Relaxed structures: MnS2

Sheets with different numbers of (0001) layers were taken from layered MnS2, stacked as in the bulk. Each sheet stands free in vacuum, and its atoms and in-plane lattice relaxed.

A sheet of MnS2 (P63mc), 1 layer, spin-polarized, relaxed in rev-vdW-DF2 (VASP):
3
Lattice="3.2617 0 0 -1.6308 2.8247 0 0 0 15.6579" pbc="T T F"
S 0 1.883 6.476
Mn 1.631 0.942 7.827
S 0 0 9.179

A sheet of MnS2 (P63mc), 1 layer, spin-polarized, relaxed in r2SCAN+rVV10 (VASP):
3
Lattice="3.3485 0 0 -1.6742 2.8999 0 0 0 15.6579" pbc="T T F"
S 0 1.933 6.516
Mn 1.674 0.967 7.827
S 0 0 9.138

A sheet of MnS2 (P63mc), 2 layers, spin-polarized, relaxed in rev-vdW-DF2 (VASP):
6
Lattice="3.2683 0 0 -1.6342 2.8305 0 0 0 21.1915" pbc="T T F"
S 0 1.887 6.395
Mn 1.634 0.943 7.744
S 0 0 9.092
S 1.634 0.943 12.098
Mn 0 1.887 13.441
S 0 0 14.794

A sheet of MnS2 (P63mc), 2 layers, spin-polarized, relaxed in r2SCAN+rVV10 (VASP):
6
Lattice="3.3516 0 0 -1.6758 2.9026 0 0 0 21.1915" pbc="T T F"
S 0 1.935 6.442
Mn 1.676 0.968 7.752
S 0 0 9.061
S 1.676 0.968 12.128
Mn 0 1.935 13.435
S 0 0 14.746

A sheet of MnS2 (P63mc), 4 layers, spin-polarized, relaxed in rev-vdW-DF2 (VASP):
12
Lattice="3.2748 0 0 -1.6374 2.836 0 0 0 32.2587" pbc="T T F"
S 0 1.891 6.286
Mn 1.637 0.945 7.634
S 0 0 8.977
S 1.637 0.945 11.959
Mn 0 1.891 13.3
S 0 0 14.647
S 0 1.891 17.613
Mn 1.637 0.945 18.952
S 0 0 20.301
S 1.637 0.945 23.277
Mn 0 1.891 24.616
S 0 0 25.968

A sheet of MnS2 (P63mc), 4 layers, spin-polarized, relaxed in r2SCAN+rVV10 (VASP):
12
Lattice="3.3543 0 0 -1.6772 2.9049 0 0 0 32.2587" pbc="T T F"
S 0 1.937 6.329
Mn 1.677 0.968 7.638
S 0 0 8.946
S 1.677 0.968 11.999
Mn 0 1.937 13.305
S 0 0 14.614
S 0 1.937 17.642
Mn 1.677 0.968 18.947
S 0 0 20.257
S 1.677 0.968 23.311
Mn 0 1.937 24.617
S 0 0 25.927
